Relaxed structures: Zr4C3N

In Zr4C3N, every Zr atom was replaced by Ti or Hf. Each began in the structure of Zr4C3N, and the atoms and the lattice relaxed within its symmetry.

Zr4C3N (R-3m), relaxed in PBE (CP2K):
{"group": "R-3m", "cell": {"a": 3.326, "c": 32.521}, "sites": [["C", "3b", 0, 0, 0.5], ["C", "6c", 0, 0, 0.2517], ["N", "3a", 0, 0, 0], ["Zr", "6c", 0, 0, 0.1254], ["Zr", "6c", 0, 0, 0.3759]]}

Ti4C3N (R-3m), relaxed in PBEsol (Quantum ESPRESSO):
{"group": "R-3m", "cell": {"a": 3.022, "c": 29.573}, "sites": [["C", "3b", 0, 0, 0.5], ["C", "6c", 0, 0, 0.2511], ["N", "3a", 0, 0, 0], ["Ti", "6c", 0, 0, 0.1253], ["Ti", "6c", 0, 0, 0.3756]]}

Hf4C3N (R-3m), relaxed in PBEsol (Quantum ESPRESSO):
{"group": "R-3m", "cell": {"a": 3.246, "c": 31.719}, "sites": [["C", "3b", 0, 0, 0.5], ["C", "6c", 0, 0, 0.2516], ["Hf", "6c", 0, 0, 0.1254], ["Hf", "6c", 0, 0, 0.3759], ["N", "3a", 0, 0, 0]]}

Ti4C3N (R-3m), held on the lattice of Zr4C3N, relaxed in PBEsol (Quantum ESPRESSO):
{"group": "R-3m", "cell": {"a": 3.286, "c": 32.112}, "sites": [["C", "3b", 0, 0, 0.5], ["C", "6c", 0, 0, 0.2516], ["N", "3a", 0, 0, 0], ["Ti", "6c", 0, 0, 0.1259], ["Ti", "6c", 0, 0, 0.3769]]}

Ti4C3N (R-3m), held on the lattice of Zr4C3N, relaxed in PBE (CP2K):
{"group": "R-3m", "cell": {"a": 3.325, "c": 32.536}, "sites": [["C", "3b", 0, 0, 0.5], ["C", "6c", 0, 0, 0.2517], ["N", "3a", 0, 0, 0], ["Ti", "6c", 0, 0, 0.1261], ["Ti", "6c", 0, 0, 0.3772]]}
